Relaxed structures: EuOCl

In EuOCl, one O atom in 8 was replaced by H, N or F. All runs used one cell of 24 atoms, in which the atoms and the lattice relaxed.

EuOCl (P4/nmm), spin-polarized, relaxed in PBEsol:
{"group": "P4/nmm", "origin": 2, "cell": {"a": 3.917, "c": 6.709}, "sites": [["Cl", "2c", 0.25, 0.25, 0.6303], ["Eu", "2c", 0.25, 0.25, 0.175], ["O", "2a", 0.25, 0.75, 0]]}

EuOCl (P4/nmm), spin-polarized, relaxed in r2SCAN:
{"group": "P4/nmm", "origin": 2, "cell": {"a": 3.932, "c": 6.905}, "sites": [["Cl", "2c", 0.25, 0.25, 0.6325], ["Eu", "2c", 0.25, 0.25, 0.1738], ["O", "2a", 0.25, 0.75, 0]]}

EuOCl (P4/nmm), spin-polarized, relaxed in HSE06:
{"group": "P4/nmm", "origin": 2, "cell": {"a": 3.935, "c": 6.874}, "sites": [["Cl", "2c", 0.25, 0.25, 0.6317], ["Eu", "2c", 0.25, 0.25, 0.1691], ["O", "2a", 0.25, 0.75, 0]]}

H substituting for O in EuOCl (P4/nmm), 1 in 8, spin-polarized, relaxed in PBEsol:
{"group": "I-4m2", "cell": {"a": 7.798, "c": 13.555}, "sites": [["Cl", "8i", 0, 0.2456, 0.1832], ["Cl", "8i", 0, 0.2507, 0.6838], ["Eu", "8i", 0, 0.2521, 0.4146], ["Eu", "8i", 0, 0.2569, 0.9078], ["H", "2a", 0, 0, 0], ["O", "2b", 0, 0, 0.5], ["O", "4f", 0, 0.5, 0.5031], ["O", "8g", 0.2427, 0.2427, 0]]}

H substituting for O in EuOCl (P4/nmm), 1 in 8, spin-polarized, relaxed in r2SCAN:
{"group": "I-4m2", "cell": {"a": 7.858, "c": 13.879}, "sites": [["Cl", "8i", 0, 0.2457, 0.1823], ["Cl", "8i", 0, 0.2509, 0.6829], ["Eu", "8i", 0, 0.2514, 0.4148], ["Eu", "8i", 0, 0.2572, 0.9098], ["H", "2a", 0, 0, 0], ["O", "2b", 0, 0, 0.5], ["O", "4f", 0, 0.5, 0.502], ["O", "8g", 0.2435, 0.2435, 0]]}

H substituting for O in EuOCl (P4/nmm), 1 in 8, spin-polarized, relaxed in HSE06:
{"group": "I-4m2", "cell": {"a": 7.862, "c": 13.894}, "sites": [["Cl", "8i", 0, 0.2468, 0.1816], ["Cl", "8i", 0, 0.2502, 0.6831], ["Eu", "8i", 0, 0.252, 0.4175], ["Eu", "8i", 0, 0.2573, 0.9107], ["H", "2a", 0, 0, 0], ["O", "2b", 0, 0, 0.5], ["O", "4f", 0, 0.5, 0.5018], ["O", "8g", 0.2455, 0.2455, 0]]}

N substituting for O in EuOCl (P4/nmm), 1 in 8, spin-polarized, relaxed in PBEsol:
{"group": "I-4m2", "cell": {"a": 7.828, "c": 13.462}, "sites": [["Cl", "8i", 0, 0.25, 0.1846], ["Cl", "8i", 0, 0.2501, 0.6845], ["Eu", "8i", 0, 0.2503, 0.4128], ["Eu", "8i", 0, 0.2515, 0.9118], ["N", "2a", 0, 0, 0], ["O", "2b", 0, 0, 0.5], ["O", "4f", 0, 0.5, 0.5005], ["O", "8g", 0.2487, 0.2487, 0]]}

N substituting for O in EuOCl (P4/nmm), 1 in 8, spin-polarized, relaxed in r2SCAN:
{"group": "I-4m2", "cell": {"a": 7.905, "c": 13.787}, "sites": [["Cl", "8i", 0, 0.2476, 0.1833], ["Cl", "8i", 0, 0.2509, 0.6836], ["Eu", "8i", 0, 0.25, 0.4134], ["Eu", "8i", 0, 0.2572, 0.9114], ["N", "2a", 0, 0, 0], ["O", "2b", 0, 0, 0.5], ["O", "4f", 0, 0.5, 0.5], ["O", "8g", 0.248, 0.248, 0]]}

N substituting for O in EuOCl (P4/nmm), 1 in 8, spin-polarized, relaxed in HSE06:
{"group": "I-4m2", "cell": {"a": 7.949, "c": 13.565}, "sites": [["Cl", "8i", 0, 0.2478, 0.1839], ["Cl", "8i", 0, 0.2507, 0.6852], ["Eu", "8i", 0, 0.2474, 0.4143], ["Eu", "8i", 0, 0.2562, 0.917], ["N", "2a", 0, 0, 0], ["O", "2b", 0, 0, 0.5], ["O", "4f", 0, 0.5, 0.0022], ["O", "8g", 0.2469, 0.2469, 0.5]]}

F substituting for O in EuOCl (P4/nmm), 1 in 8, spin-polarized, relaxed in PBEsol:
{"group": "I-4m2", "cell": {"a": 7.861, "c": 13.457}, "sites": [["Cl", "8i", 0, 0.2458, 0.1844], ["Cl", "8i", 0, 0.2523, 0.6842], ["Eu", "8i", 0, 0.2507, 0.4141], ["Eu", "8i", 0, 0.2601, 0.9083], ["F", "2a", 0, 0, 0], ["O", "2b", 0, 0, 0.5], ["O", "4f", 0, 0.5, 0.5018], ["O", "8g", 0.2468, 0.2468, 0]]}

F substituting for O in EuOCl (P4/nmm), 1 in 8, spin-polarized, relaxed in r2SCAN:
{"group": "I-4m2", "cell": {"a": 7.937, "c": 13.685}, "sites": [["Cl", "8i", 0, 0.247, 0.1828], ["Cl", "8i", 0, 0.2518, 0.6842], ["Eu", "8i", 0, 0.2504, 0.4147], ["Eu", "8i", 0, 0.2607, 0.9095], ["F", "2a", 0, 0, 0], ["O", "2b", 0, 0, 0.5], ["O", "4f", 0, 0.5, 0.5037], ["O", "8g", 0.2473, 0.2473, 0]]}

F substituting for O in EuOCl (P4/nmm), 1 in 8, spin-polarized, relaxed in HSE06:
{"group": "I-4m2", "cell": {"a": 7.912, "c": 13.811}, "sites": [["Cl", "8i", 0, 0.2481, 0.1828], ["Cl", "8i", 0, 0.2505, 0.6839], ["Eu", "8i", 0, 0.2512, 0.4175], ["Eu", "8i", 0, 0.2603, 0.91], ["F", "2a", 0, 0, 0], ["O", "2b", 0, 0, 0.5], ["O", "4f", 0, 0.5, 0.5015], ["O", "8g", 0.2487, 0.2487, 0]]}
